Relaxed structures: Fe3Pd2Ni

In Fe3Pd2Ni, every Fe atom was replaced by Mn or Co. Each began in the structure of Fe3Pd2Ni, and the atoms and the lattice relaxed within its symmetry.

Fe3Pd2Ni (Imma), spin-polarized, relaxed in r2SCAN:
{"group": "Imma", "cell": {"a": 3.709, "b": 7.401, "c": 11.27}, "sites": [["Fe", "4a", 0, 0, 0], ["Fe", "8h", 0, 0.0114, 0.3292], ["Ni", "4e", 0, 0.25, 0.1704], ["Pd", "4e", 0, 0.25, 0.495], ["Pd", "4e", 0, 0.25, 0.8342]]}

Mn3Pd2Ni (Imma), spin-polarized, relaxed in PBEsol:
{"group": "Imma", "cell": {"a": 4.071, "b": 6.553, "c": 12.215}, "sites": [["Mn", "4a", 0, 0, 0], ["Mn", "8h", 0, 0.0196, 0.3297], ["Ni", "4e", 0, 0.25, 0.165], ["Pd", "4e", 0, 0.25, 0.5035], ["Pd", "4e", 0, 0.25, 0.8313]]}

Co3Pd2Ni (Imma), spin-polarized, relaxed in PBEsol (doubtful: it relaxed to a cell whose proportions differ from the given one's by over 8%):
{"group": "Imma", "cell": {"a": 3.59, "b": 7.344, "c": 10.906}, "sites": [["Co", "4a", 0, 0, 0], ["Co", "8h", 0, 0.0084, 0.3291], ["Ni", "4e", 0, 0.25, 0.1732], ["Pd", "4e", 0, 0.25, 0.4916], ["Pd", "4e", 0, 0.25, 0.8354]]}
